Relaxed structures: SiO2

The amount of Sb in SiO2 was varied, by putting it in place of one Si atom in cells of 24 and 12 atoms. In each cell the atoms and the lattice relaxed.

Sb substituting for Si in SiO2 (Pna21), 12.5% Sb, spin-polarized, relaxed in PBEsol (VASP):
24
Lattice="-4.9543 0.0869 -4.9526 5.1889 -0.2151 -5.1901 0.3264 -7.4857 -5.1609" pbc="T T T"
O 1.363 -6.171 -13.336
Si 0.36 -4.987 -12.856
O 2.815 -7.307 -11.426
O -1.784 -7.173 -11.283
O 0.618 -4.716 -11.26
Sb 0.196 -2.947 -10.373
O -0.66 -1.179 -9.888
O 0.532 -3.522 -8.562
O 3.782 -5.519 -8.21
O -1.278 -5.382 -7.955
Si -2.371 -6.569 -7.765
Si 2.676 -6.603 -7.724
O 1.261 -5.869 -7.485
Si 0.135 -4.712 -7.526
O 0.008 -4.049 -6.05
O -3.235 -2.024 -5.498
O 1.865 -2.271 -5.375
O -0.671 -1.63 -5.108
Si -2.126 -0.919 -5.071
Si 2.705 -0.898 -5.078
Si 0.38 -2.853 -5.026
O 2.154 -0.265 -3.691
O -2.38 -0.337 -3.578
O 0.389 -3.467 -3.519

Sb substituting for Si in SiO2 (Pna21), 25% Sb, spin-polarized, relaxed in PBEsol (VASP):
12
Lattice="-0.2355 0.1593 5.0332 5.0262 -0.1903 -0.2401 -0.2621 7.6625 0.2243" pbc="T T T"
O 4.075 6.408 0.162
Si 2.478 6.784 0.169
O 2.064 7.316 1.645
O -0.096 4.162 1.72
O 0.586 1.534 2.106
O 3.128 2.135 2.067
Si 4.669 2.587 2.308
Si 2.071 0.941 2.371
O 2.195 0.464 3.914
O -0.049 3.13 4.123
Sb 4.615 4.768 4.682
O 1.436 5.56 4.839
